Relaxed structures: TaSnSe4

Biaxial strain was applied to TaSnSe4 in the (0001) plane. Positive strain is tensile. The atoms and the rest of the lattice relaxed, so that the only stress is the imposed one.

TaSnSe4 (P-3m1), -3% biaxial strain in the (0001) plane, relaxed in PBE+D3(BJ) (VASP):
{"group": "P-3m1", "cell": {"a": 3.54, "c": 12.348}, "sites": [["Se", "2d", "1/3", "2/3", 0.3683], ["Se", "2d", "1/3", "2/3", 0.8627], ["Sn", "1a", 0, 0, 0], ["Ta", "1b", 0, 0, 0.5]]}

TaSnSe4 (P-3m1), -1.5% biaxial strain in the (0001) plane, relaxed in PBE+D3(BJ) (VASP):
{"group": "P-3m1", "cell": {"a": 3.595, "c": 12.249}, "sites": [["Se", "2d", "1/3", "2/3", 0.3692], ["Se", "2d", "1/3", "2/3", 0.8631], ["Sn", "1a", 0, 0, 0], ["Ta", "1b", 0, 0, 0.5]]}

TaSnSe4 (P-3m1), +1.5% biaxial strain in the (0001) plane, relaxed in PBE+D3(BJ) (VASP):
{"group": "P-3m1", "cell": {"a": 3.704, "c": 12.03}, "sites": [["Se", "2d", "1/3", "2/3", 0.3708], ["Se", "2d", "1/3", "2/3", 0.8637], ["Sn", "1a", 0, 0, 0], ["Ta", "1b", 0, 0, 0.5]]}

TaSnSe4 (P-3m1), +3% biaxial strain in the (0001) plane, relaxed in PBE+D3(BJ) (VASP):
{"group": "P-3m1", "cell": {"a": 3.759, "c": 11.909}, "sites": [["Se", "2d", "1/3", "2/3", 0.3716], ["Se", "2d", "1/3", "2/3", 0.8639], ["Sn", "1a", 0, 0, 0], ["Ta", "1b", 0, 0, 0.5]]}

TaSnSe4 (P-3m1), +3% biaxial strain in the (0001) plane, other dimensions held, relaxed in PBE+D3(BJ) (VASP):
{"group": "P-3m1", "cell": {"a": 3.759, "c": 12.137}, "sites": [["Se", "2d", "1/3", "2/3", 0.3737], ["Se", "2d", "1/3", "2/3", 0.8661], ["Sn", "1a", 0, 0, 0], ["Ta", "1b", 0, 0, 0.5]]}
